Relaxed structures: Co5Ni3Ag2

The amount of Cd in Co5Ni3Ag2 was varied, by putting it in place of one Ag atom (next to 6 Ag, 3 Co and 3 Ni) in cells of 40 and 20 atoms. In each cell the atoms and the lattice relaxed.

Co5Ni3Ag2 (P3m1), spin-polarized, relaxed in HSE12s (doubtful):
{"group": "P3m1", "cell": {"a": 2.754, "c": 21.475}, "sites": [["Ag", "1b", "1/3", "2/3", 0.4407], ["Ag", "1b", "1/3", "2/3", 0.659], ["Co", "1b", "1/3", "2/3", 0.2364], ["Co", "1b", "1/3", "2/3", 0.8604], ["Co", "1c", "2/3", "1/3", 0.1458], ["Co", "1c", "2/3", "1/3", 0.5489], ["Co", "1c", "2/3", "1/3", 0.77], ["Ni", "1b", "1/3", "2/3", 0.0503], ["Ni", "1c", "2/3", "1/3", 0.3327], ["Ni", "1c", "2/3", "1/3", 0.9557]]}

Co5Ni3Ag2 (P3m1), spin-polarized, relaxed in HSE06 (doubtful):
{"group": "P3m1", "cell": {"a": 2.724, "c": 20.968}, "sites": [["Ag", "1b", "1/3", "2/3", 0.4392], ["Ag", "1b", "1/3", "2/3", 0.6605], ["Co", "1b", "1/3", "2/3", 0.235], ["Co", "1b", "1/3", "2/3", 0.8628], ["Co", "1c", "2/3", "1/3", 0.1444], ["Co", "1c", "2/3", "1/3", 0.5491], ["Co", "1c", "2/3", "1/3", 0.7727], ["Ni", "1b", "1/3", "2/3", 0.0503], ["Ni", "1c", "2/3", "1/3", 0.3292], ["Ni", "1c", "2/3", "1/3", 0.9568]]}

Cd substituting for Ag (next to 6 Ag, 3 Co and 3 Ni) in Co5Ni3Ag2 (P3m1), 12.5% Cd, spin-polarized, relaxed in PBEsol:
{"group": "P3m1", "cell": {"a": 5.125, "c": 20.813}, "sites": [["Ag", "1a", 0, 0, 0.6612], ["Ag", "3d", 0.0001, 0.5001, 0.4397], ["Ag", "3d", 0.5, 0, 0.6609], ["Cd", "1a", 0, 0, 0.4369], ["Co", "1a", 0, 0, 0.2357], ["Co", "1a", 0, 0, 0.8625], ["Co", "1c", "2/3", "1/3", 0.1442], ["Co", "1c", "2/3", "1/3", 0.5503], ["Co", "1c", "2/3", "1/3", 0.7723], ["Co", "3d", 0.1661, 0.3323, 0.5505], ["Co", "3d", 0.1666, 0.3333, 0.1444], ["Co", "3d", 0.1668, 0.3336, 0.7723], ["Co", "3d", 0.5, 0.0001, 0.8625], ["Co", "3d", 0.5004, 0.0007, 0.2355], ["Ni", "1a", 0, 0, 0.0509], ["Ni", "1c", "2/3", "1/3", 0.3284], ["Ni", "1c", "2/3", "1/3", 0.9559], ["Ni", "3d", 0.0001, 0.5, 0.0509], ["Ni", "3d", 0.1667, 0.3333, 0.9559], ["Ni", "3d", 0.1681, 0.3361, 0.3279]]}

Cd substituting for Ag (next to 6 Ag, 3 Co and 3 Ni) in Co5Ni3Ag2 (P3m1), 25% Cd, spin-polarized, relaxed in PBEsol:
20
Lattice="2.5699 0 0 -1.285 2.2256 0 0 0 41.5615" pbc="T T T"
Ni 0 1.484 1.03
Co 1.285 0.742 2.971
Co 0 1.484 4.862
Ni 1.285 0.742 6.788
Cd 0 1.484 9.116
Co 1.285 0.742 11.475
Ag 0 1.484 13.765
Co 1.285 0.742 16.078
Co 0 1.484 17.952
Ni 1.285 0.742 19.891
Ni 0 1.484 21.864
Co 1.285 0.742 23.804
Co 0 1.484 25.699
Ni 1.285 0.742 27.619
Ag 0 1.484 29.906
Co 1.285 0.742 32.198
Ag 0 1.484 34.493
Co 1.285 0.742 36.806
Co 0 1.484 38.679
Ni 1.285 0.742 40.619

Cd substituting for Ag (next to 6 Ag, 3 Co and 3 Ni) in Co5Ni3Ag2 (P3m1), 25% Cd, spin-polarized, relaxed in HSE12s (doubtful):
20
Lattice="2.7643 0 0 -1.3822 2.394 0 0 0 43.0888" pbc="T T T"
Ni 0 1.596 1.013
Co 1.382 0.798 3.06
Co 0 1.596 5.003
Ni 1.382 0.798 7.061
Cd 0 1.596 9.529
Co 1.382 0.798 11.948
Ag 0 1.596 14.288
Co 1.382 0.798 16.663
Co 0 1.596 18.599
Ni 1.382 0.798 20.643
Ni 0 1.596 22.669
Co 1.382 0.798 24.718
Co 0 1.596 26.662
Ni 1.382 0.798 28.726
Ag 0 1.596 31.038
Co 1.382 0.798 33.354
Ag 0 1.596 35.716
Co 1.382 0.798 38.092
Co 0 1.596 40.031
Ni 1.382 0.798 42.075

Cd substituting for Ag (next to 6 Ag, 3 Co and 3 Ni) in Co5Ni3Ag2 (P3m1), 25% Cd, spin-polarized, relaxed in HSE06 (doubtful):
20
Lattice="2.7335 0 0 -1.3668 2.3673 0 0 0 42.0327" pbc="T T T"
Ni 0 1.578 1.004
Co 1.367 0.789 2.975
Co 0 1.578 4.876
Ni 1.367 0.789 6.832
Cd 0 1.578 9.248
Co 1.367 0.789 11.628
Ag 0 1.578 13.948
Co 1.367 0.789 16.296
Co 0 1.578 18.182
Ni 1.367 0.789 20.15
Ni 0 1.578 22.106
Co 1.367 0.789 24.075
Co 0 1.578 25.971
Ni 1.367 0.789 27.945
Ag 0 1.578 30.246
Co 1.367 0.789 32.543
Ag 0 1.578 34.877
Co 1.367 0.789 37.229
Co 0 1.578 39.113
Ni 1.367 0.789 41.083
